Relaxed structures: SnO2

Films of SnO2 with (110) faces were cut to different thicknesses. Each has the bulk's composition, and bare surfaces. The in-plane lattice was held at the bulk's, and all atoms relaxed.

The (110) surface of SnO2 (P42/mnm), 6.8 Å film, relaxed in PBEsol (Quantum ESPRESSO):
12
Lattice="3.2133 0 0 0 6.7468 0 0 0 18.9915" pbc="T T F"
O 0 0 6.301
Sn 1.607 0 7.462
O 1.607 2.115 7.699
O 1.607 4.632 7.699
Sn 0 3.373 8.071
O 0 0 8.936
O 0 3.373 10.056
Sn 0 0 10.92
O 1.607 1.259 11.292
O 1.607 5.488 11.292
Sn 1.607 3.373 11.53
O 0 3.373 12.691

The (110) surface of SnO2 (P42/mnm), 6.8 Å film, relaxed in LDA (SIESTA):
12
Lattice="3.2377 0 0 0 6.7217 0 0 0 18.9915" pbc="T T F"
O 0 0 6.294
Sn 1.619 0 7.456
O 1.619 2.105 7.719
O 1.619 4.617 7.719
Sn 0 3.361 8.087
O 0 0 8.916
O 0 3.361 10.075
Sn 0 0 10.904
O 1.619 1.256 11.272
O 1.619 5.465 11.272
Sn 1.619 3.361 11.535
O 0 3.361 12.697

The (110) surface of SnO2 (P42/mnm), 10.1 Å film, relaxed in PBEsol (Quantum ESPRESSO):
18
Lattice="3.2133 0 0 0 6.7468 0 0 0 22.3684" pbc="T T F"
O 0 0 6.487
O 1.607 2.123 7.623
O 1.607 4.623 7.623
Sn 1.607 0 7.668
Sn 0 3.373 7.878
O 0 0 9.119
O 0 3.373 9.879
Sn 0 0 11.184
O 1.607 1.336 11.184
Sn 1.607 3.373 11.184
O 1.607 5.41 11.184
O 0 3.373 12.489
O 0 0 13.25
Sn 0 3.373 14.491
Sn 1.607 0 14.701
O 1.607 2.123 14.745
O 1.607 4.623 14.745
O 0 0 15.881

The (110) surface of SnO2 (P42/mnm), 10.1 Å film, relaxed in LDA (SIESTA):
18
Lattice="3.2377 0 0 0 6.7217 0 0 0 22.3684" pbc="T T F"
O 0 0 6.503
O 1.619 2.114 7.632
O 1.619 4.608 7.632
Sn 1.619 0 7.686
Sn 0 3.361 7.881
O 0 0 9.123
O 0 3.361 9.888
Sn 0 0 11.184
O 1.619 1.326 11.184
Sn 1.619 3.361 11.184
O 1.619 5.396 11.184
O 0 3.361 12.481
O 0 0 13.246
Sn 0 3.361 14.487
Sn 1.619 0 14.682
O 1.619 2.114 14.736
O 1.619 4.608 14.736
O 0 0 15.865

The (110) surface of SnO2 (P42/mnm), 13.5 Å film, relaxed in PBEsol (Quantum ESPRESSO):
24
Lattice="3.2133 0 0 0 6.7468 0 0 0 25.7452" pbc="T T F"
O 0 0 6.394
Sn 1.607 0 7.569
O 1.607 2.122 7.668
O 1.607 4.624 7.668
Sn 0 3.373 7.972
O 0 0 9.021
O 0 3.373 9.971
Sn 0 0 11.054
O 1.607 1.318 11.164
O 1.607 5.428 11.164
Sn 1.607 3.373 11.318
O 0 3.373 12.59
O 0 0 13.155
Sn 1.607 0 14.428
O 1.607 2.055 14.581
O 1.607 4.692 14.581
Sn 0 3.373 14.692
O 0 0 15.775
O 0 3.373 16.724
Sn 0 0 17.773
O 1.607 1.251 18.077
O 1.607 5.496 18.077
Sn 1.607 3.373 18.176
O 0 3.373 19.351

The (110) surface of SnO2 (P42/mnm), 13.5 Å film, relaxed in LDA (SIESTA):
24
Lattice="3.2377 0 0 0 6.7217 0 0 0 25.7452" pbc="T T F"
O 0 0 6.401
Sn 1.619 0 7.577
O 1.619 2.113 7.698
O 1.619 4.609 7.698
Sn 0 3.361 8.003
O 0 0 9.017
O 0 3.361 10.004
Sn 0 0 11.046
O 1.619 1.309 11.168
O 1.619 5.413 11.168
Sn 1.619 3.361 11.343
O 0 3.361 12.603
O 0 0 13.142
Sn 1.619 0 14.402
O 1.619 2.052 14.577
O 1.619 4.67 14.577
Sn 0 3.361 14.7
O 0 0 15.742
O 0 3.361 16.728
Sn 0 0 17.743
O 1.619 1.248 18.047
O 1.619 5.474 18.047
Sn 1.619 3.361 18.168
O 0 3.361 19.344
